Relaxed structures: BaMg2Ge2

In BaMg2Ge2, a fraction x of the Mg atoms was replaced by Cd. Every composition used one cell of 10 atoms with 4 of these sites, and the atoms and the lattice relaxed.

BaMg2Ge2 (Fmmm), relaxed in PBEsol (our DFT code):
{"group": "Fmmm", "cell": {"a": 6.533, "b": 6.541, "c": 11.326}, "sites": [["Ba", "4a", 0, 0, 0], ["Ge", "8i", 0, 0, 0.3855], ["Mg", "8f", 0.25, 0.25, 0.25]]}

BaMg2Ge2 (Fmmm), relaxed in BEEF-vdW (VASP):
{"group": "Fmmm", "cell": {"a": 6.624, "b": 6.628, "c": 11.582}, "sites": [["Ba", "4a", 0, 0, 0], ["Ge", "8i", 0, 0, 0.3843], ["Mg", "8f", 0.25, 0.25, 0.25]]}

BaMg2Ge2 (Fmmm), relaxed in r2SCAN (our DFT code):
{"group": "Fmmm", "cell": {"a": 6.598, "b": 6.601, "c": 11.356}, "sites": [["Ba", "4a", 0, 0, 0], ["Ge", "8i", 0, 0, 0.3838], ["Mg", "8f", 0.25, 0.25, 0.25]]}

BaMg2Ge2 (Fmmm), relaxed in HSE06 (our DFT code):
{"group": "Fmmm", "cell": {"a": 6.603, "b": 6.606, "c": 11.342}, "sites": [["Ba", "4a", 0, 0, 0], ["Ge", "8i", 0, 0, 0.3847], ["Mg", "8f", 0.25, 0.25, 0.25]]}

BaMg2Ge2 (Fmmm), relaxed in HISS (our DFT code):
{"group": "Fmmm", "cell": {"a": 6.592, "b": 6.594, "c": 11.281}, "sites": [["Ba", "4a", 0, 0, 0], ["Ge", "8i", 0, 0, 0.385], ["Mg", "8f", 0.25, 0.25, 0.25]]}

BaMg2Ge2 (Fmmm), relaxed in LDA (SIESTA):
{"group": "Fmmm", "cell": {"a": 6.469, "b": 6.474, "c": 11.296}, "sites": [["Ba", "4a", 0, 0, 0], ["Ge", "8i", 0, 0, 0.3853], ["Mg", "8f", 0.25, 0.25, 0.25]]}

Ba2Mg3CdGe4 (C222), relaxed in r2SCAN (our DFT code):
{"group": "C222", "cell": {"a": 6.593, "b": 11.376, "c": 6.596}, "sites": [["Ba", "4k", 0.25, 0.25, 0.7557], ["Cd", "2b", 0, 0.5, 0], ["Ge", "8l", 0.2446, 0.1349, 0.2556], ["Mg", "2a", 0, 0, 0], ["Mg", "2c", 0, 0.5, 0.5], ["Mg", "2d", 0, 0, 0.5]]}

Ba2Mg3CdGe4 (C222), relaxed in HISS (our DFT code):
{"group": "C222", "cell": {"a": 6.589, "b": 11.294, "c": 6.59}, "sites": [["Ba", "4k", 0.25, 0.25, 0.7549], ["Cd", "2b", 0, 0.5, 0], ["Ge", "8l", 0.2449, 0.1357, 0.2549], ["Mg", "2a", 0, 0, 0], ["Mg", "2c", 0, 0.5, 0.5], ["Mg", "2d", 0, 0, 0.5]]}

BaMgCdGe2 (F222), relaxed in PBEsol (our DFT code):
{"group": "F222", "cell": {"a": 6.496, "b": 6.515, "c": 11.39}, "sites": [["Ba", "4a", 0, 0, 0], ["Cd", "4c", 0.25, 0.25, 0.25], ["Ge", "8g", 0, 0, 0.387], ["Mg", "4d", 0.25, 0.25, 0.75]]}

BaMgCdGe2 (F222), relaxed in BEEF-vdW (VASP):
{"group": "F222", "cell": {"a": 6.636, "b": 6.653, "c": 11.737}, "sites": [["Ba", "4a", 0, 0, 0], ["Cd", "4c", 0.25, 0.25, 0.25], ["Ge", "8g", 0, 0, 0.3872], ["Mg", "4d", 0.25, 0.25, 0.75]]}

BaMgCdGe2 (F222), relaxed in r2SCAN (our DFT code):
{"group": "F222", "cell": {"a": 6.591, "b": 6.601, "c": 11.402}, "sites": [["Ba", "4a", 0, 0, 0], ["Cd", "4c", 0.25, 0.25, 0.25], ["Ge", "8g", 0, 0, 0.3859], ["Mg", "4d", 0.25, 0.25, 0.75]]}

BaMgCdGe2 (F222), relaxed in HSE06 (our DFT code):
{"group": "F222", "cell": {"a": 6.608, "b": 6.615, "c": 11.377}, "sites": [["Ba", "4a", 0, 0, 0], ["Cd", "4c", 0.25, 0.25, 0.25], ["Ge", "8g", 0, 0, 0.3862], ["Mg", "4d", 0.25, 0.25, 0.75]]}

BaMgCdGe2 (F222), relaxed in HISS (our DFT code):
{"group": "F222", "cell": {"a": 6.598, "b": 6.602, "c": 11.287}, "sites": [["Ba", "4a", 0, 0, 0], ["Cd", "4c", 0.25, 0.25, 0.25], ["Ge", "8g", 0, 0, 0.3862], ["Mg", "4d", 0.25, 0.25, 0.75]]}

BaMgCdGe2 (F222), relaxed in LDA (SIESTA):
{"group": "F222", "cell": {"a": 6.424, "b": 6.439, "c": 11.342}, "sites": [["Ba", "4a", 0, 0, 0], ["Cd", "4c", 0.25, 0.25, 0.25], ["Ge", "8g", 0, 0, 0.3865], ["Mg", "4d", 0.25, 0.25, 0.75]]}

Ba2MgCd3Ge4 (C222), relaxed in HISS (our DFT code):
{"group": "C222", "cell": {"a": 6.623, "b": 11.256, "c": 6.628}, "sites": [["Ba", "4k", 0.25, 0.25, 0.7541], ["Cd", "2a", 0, 0, 0], ["Cd", "2b", 0, 0.5, 0], ["Cd", "2d", 0, 0, 0.5], ["Ge", "8l", 0.245, 0.3633, 0.2548], ["Mg", "2c", 0, 0.5, 0.5]]}

BaCd2Ge2 (Fmmm), relaxed in PBEsol (our DFT code):
{"group": "Fmmm", "cell": {"a": 6.61, "b": 6.631, "c": 11.073}, "sites": [["Ba", "4a", 0, 0, 0], ["Cd", "8f", 0.25, 0.25, 0.25], ["Ge", "8i", 0, 0, 0.3859]]}

BaCd2Ge2 (Fmmm), relaxed in BEEF-vdW (VASP):
{"group": "Fmmm", "cell": {"a": 6.801, "b": 6.822, "c": 11.498}, "sites": [["Ba", "4a", 0, 0, 0], ["Cd", "8f", 0.25, 0.25, 0.25], ["Ge", "8i", 0, 0, 0.3878]]}

BaCd2Ge2 (Fmmm), relaxed in r2SCAN (our DFT code):
{"group": "Fmmm", "cell": {"a": 6.712, "b": 6.725, "c": 11.142}, "sites": [["Ba", "4a", 0, 0, 0], ["Cd", "8f", 0.25, 0.25, 0.25], ["Ge", "8i", 0, 0, 0.3861]]}

BaCd2Ge2 (Fmmm), relaxed in HSE06 (our DFT code):
{"group": "Fmmm", "cell": {"a": 6.704, "b": 6.715, "c": 11.217}, "sites": [["Ba", "4a", 0, 0, 0], ["Cd", "8f", 0.25, 0.25, 0.25], ["Ge", "8i", 0, 0, 0.3866]]}

BaCd2Ge2 (Fmmm), relaxed in HISS (our DFT code):
{"group": "Fmmm", "cell": {"a": 6.675, "b": 6.686, "c": 11.163}, "sites": [["Ba", "4a", 0, 0, 0], ["Cd", "8f", 0.25, 0.25, 0.25], ["Ge", "8i", 0, 0, 0.3867]]}
